VPd3 (Pm-3m)

This crystal was modelled from VPt3 (Pm-3m) by replacing Pt by Pd.

Method
VASP relaxed the cell in PBEsol, with PBE PAW potentials (V_sv, Pd), a 500 eV cutoff, Gaussian smearing of 0.1 eV. A copy was also relaxed with the machine-learned potential MACE-MPA-0.

Computing times, on virtual CPUs of a shared server
Method | k-points | One run
PBEsol (VASP) | 10×10×10 | 63 s on 1 CPU
SCAN (VASP) | 10×10×10 | 3.5 min on 2 CPUs
MACE-MPA-0 | n/a | under 1 s on 1 CPU
One run is the wall time to compute the 4-atom cell from scratch, at fixed geometry with those k-points, plus any analysis of its bands, orbitals and charges, which differs between methods.

The plasma energy is the unscreened one, from the bands' slopes on the Fermi surface, which was sampled on a fine grid of its own, and not on the k-mesh. It is not the plasmon's energy, which is shifted by transitions between bands. Among metals that have been measured, Drude fits to optical data mostly come within 10% of such values for simple and noble metals. They are up to about 40% lower for transition metals and their compounds, and lower still for strongly correlated ones. Bulk VPd3 was computed with parallel spins. At its relaxed geometry under PBEsol, the lower of two antiparallel starts ends within 15 meV per magnetic atom, so the true order is left open.

Properties
Formation energy (eV/atom): PBEsol gives −0.245, MACE-MPA-0 gives −0.234
Spin moment per atom (μB): PBEsol gives 0.30
Volume per atom (Å³): PBEsol gives 14.12, MACE-MPA-0 gives 14.96
Drude plasma energy (mean over directions), in eV: PBEsol gives 4.15

It has no band gap in PBEsol, and the states at the Fermi level are mainly V d and Pd d.

Experiment
The measured bulk modulus is 179.7 GPa (Manley, 2001; on samples of about this composition whose sites are disordered), while PBEsol gives 212 GPa. The measured shear modulus is 68.5 GPa (Manley, 2001; on samples of about this composition whose sites are disordered), while PBEsol gives 98 GPa. The measured longitudinal speed of sound is 5.064 km/s (Manley, 2001; on samples of about this composition whose sites are disordered), while PBEsol gives 5.61 km/s. The measured transverse speed of sound is 2.547 km/s (Manley, 2001; on samples of about this composition whose sites are disordered), while PBEsol gives 3.00 km/s. The speed of sound follows from Hill's moduli and the density at 0 K. In tests on known crystals, DFT's was within 4% of the measured one in half the cases, and within 10% in nine of ten.

Stability
At 0 K, PBEsol finds no imaginary vibration at the zone centre.

Structure
The crystal is cubic (Pm-3m). Its primitive cell in extended XYZ format, in Å:
4
Lattice="3.8369 0 0 0 3.8369 0 0 0 3.8369" pbc="T T T"
V 0 0 0
Pd 1.918 1.918 0
Pd 1.918 0 1.918
Pd 0 1.918 1.918